Orthorhombic TiCo2Ga3 from first principles

TiCo2Ga3 was modelled from ScCo2Ga3 (Cmcm) by replacing Sc by Ti.

How was it computed?
The DFT code relaxed the cell in r2SCAN, with the DFT code's soft PAW datasets, plane waves to 500 eV, Gaussian smearing of 0.1 eV. A copy was also relaxed with the hybrid HSE06, PBEsol and the machine-learned potential MACE-MPA-0.

Computing times, on virtual CPUs of a shared AMD EPYC server
Method | k-points | One run
r2SCAN | 6×6×7 | 84 s on 1 CPU
PBEsol | 6×6×7 | 56 s on 1 CPU
r2SCAN (second run) | 6×6×7 | 71 s on 1 CPU
HSE06 | 6×6×7 | 3.4 min on 8 CPUs
MACE-MPA-0 | n/a | under 1 s on 1 CPU
One run is the wall time to compute the 12-atom cell from scratch, at fixed geometry with those k-points, plus any analysis of its bands, orbitals and charges, which differs between methods.

The properties listed below are for a state with no moment on Co. HSE06 tends to make a metal's bands too wide and its moments too large, so a GGA is often nearer to measurement. The density of states is a broadened average over interpolated bands, and can be 20% or more from the value at the Fermi level itself. A review of the runs doubts the density of states, as the average over energy may be far from the value at the Fermi level itself, and can even change the other way.

What does the calculation predict?
Property | Method and value
Formation energy (eV/atom) | r2SCAN gives −0.233, HSE06 gives −0.131, PBEsol gives −0.352, MACE-MPA-0 gives −0.315
Volume per atom (Å³) | r2SCAN gives 13.79, HSE06 gives 13.78, PBEsol gives 13.61, MACE-MPA-0 gives 13.96
Bulk modulus (GPa) | MACE-MPA-0 gives 109
Density of states within 0.4 eV of E_F (states/eV per atom) | r2SCAN gives 0.69, HSE06 gives 0.44, PBEsol gives 0.76

It has no band gap in r2SCAN, and the states at the Fermi level are mainly Co d and Ti d. It has none in HSE06 either.

What is known of its stability?
At 0 K, r2SCAN finds almost no stiffness against one strain.

Where are the atoms?
data_TiCo2Ga3
_symmetry_space_group_name_H-M 'Cmcm'
_symmetry_Int_Tables_number 63
_cell_length_a 8.302
_cell_length_b 7.8
_cell_length_c 5.109
_cell_angle_alpha 90
_cell_angle_beta 90
_cell_angle_gamma 90
loop_
_atom_site_label
_atom_site_fract_x
_atom_site_fract_y
_atom_site_fract_z
Ti1 0 0.0818 0.25
Co1 0.2583 0 0
Ga1 0 0.4515 0.25
Ga2 0.3324 0.2617 0.25